Hexagonal ScAsS4 from first principles

This crystal was built from ScVS4 (P-6m2; itself made from MoS2 by substitution) by replacing V by As.

PBE+D3(BJ): plane-wave DFT, gave the structure

Computing times, on virtual CPUs of a shared Intel Xeon (Granite Rapids) server
Method | k-points | One run
PBE+D3(BJ) | 12×12×3 | 31 s on 1 CPU
r2SCAN | 12×12×3 | 23 s on 1 CPU
HSEsol | 7×7×2 | 2.5 min on 1 CPU
One run is the wall time to compute the 6-atom cell from scratch, at fixed geometry with those k-points, plus any analysis of its bands, orbitals and charges, which differs between methods.

The cell's proportions changed by 28% as it relaxed. A machine-learned potential finds that this structure, once disturbed, distorts and gains at least 178 meV per atom. The density of states is a broadened average over interpolated bands, and can be 20% or more from the value at the Fermi level itself. The formation energy's elemental references include the S8 molecule.

The crystal is hexagonal (P-6m2). Its primitive cell in JSON:
{"lattice_angstrom": [[3.6447, 0.0, 0.0], [-1.8223, 3.1564, 0.0], [0.0, 0.0, 10.3238]], "species": ["S", "S", "S", "S", "Sc", "As"], "fractional": [[0.6667, 0.3333, 0.3673], [0.3333, 0.6667, 0.1485], [0.6667, 0.3333, 0.6327], [0.3333, 0.6667, 0.8515], [0.3333, 0.6667, 0.5], [0.6667, 0.3333, 0.0]]}

Property | PBE+D3(BJ)
Formation energy (eV/atom) | −0.596
Volume per atom (Å³) | 19.79
Density of states at E_F (states/eV per atom) | 0.36

It has no band gap in PBE+D3(BJ), and the states at the Fermi level are mainly S p. With 16×16×4 k-points in place of 12×12×3, PBE+D3(BJ) gives a density of states at E_F of 0.40 states/eV per atom.